Computed properties of In2AlAs2Bi (Cm)

This crystal was derived from In2AlAs2Sb (Cm; itself made from InAs by substitution) by replacing Sb by Bi.

Method
We optimised the atoms and lattice with plane-wave r2SCAN in our DFT code, keeping the symmetry. For comparison we relaxed it with PBEsol (our DFT code).

Computing times, on virtual CPUs of a shared AMD EPYC server
Method | k-points | One run
r2SCAN (our DFT code) | 6×4×6 | 99 s on 1 CPU
PBEsol (our DFT code) | 6×4×6 | 50 s on 1 CPU
r2SCAN+D3(BJ) (VASP) | 6×4×6 | not given
HLE17 (VASP) | 6×4×6 | not given
PBEsol0 (VASP) | 3×3×3 | not given
HSE06 (VASP) | 3×3×3 | not given
One run is the wall time to compute the 6-atom cell from scratch, at fixed geometry with those k-points, plus any analysis of its bands, orbitals and charges, which differs between methods.

For the thermal conductivity, force constants were fitted to randomly displaced supercells, with k-meshes of their own, for the phonons' Boltzmann equation with three-phonon, four-phonon and isotope scattering. The crystal is perfect, ordered and at its 0 K volume, and conduction and scattering by electrons are left out. With r2SCAN or PBEsol, half of about 90 measured crystals came within a fifth and nine in ten within a factor of 2, not counting the softest and most anharmonic, for which no value is given. Where a gap was too narrow for Born charges, long-range dipole forces are left out, which in tests changed a value by up to about 10%. A random alloy can conduct several times less than an ordered one, and tens of times less if its masses differ widely. A learned potential lacks long-range dipole forces, and is typically 10 to 25% from DFT. A review of the runs doubts the band gap from PBEsol0 (VASP), as the run may have ended in a false, metastable or unconverged electronic or spin state.

Structure
The crystal is monoclinic (Cm). Its primitive cell in fractional coordinates:
a, b, c = 4.341, 6.179, 7.593 Å; α, β, γ = 65.57°, 106.61°, 90°
Al 0.4877 0.2472 0.9754
As 0.9969 0.0282 0.9938
As 0.3427 0.6451 0.6853
In 0.8477 0.8887 0.6954
In 0.1655 0.6168 0.3309
Bi 0.6596 0.3239 0.3193

Stability
At 0 K, r2SCAN finds no imaginary vibration at the zone centre, though the machine-learned potential PET-OMat-S finds a vibration that is very soft or unstable.

Properties
Property | r2SCAN | PBEsol
Formation energy (eV/atom) | −0.294 | −0.127
Volume per atom (Å³) | 29.34 | 29.04
Mean lattice thermal conductivity at 300 K (W/(m K)) | 7.6 | 5.5
Bulk modulus (GPa) | n/a | 51

It has no band gap in r2SCAN.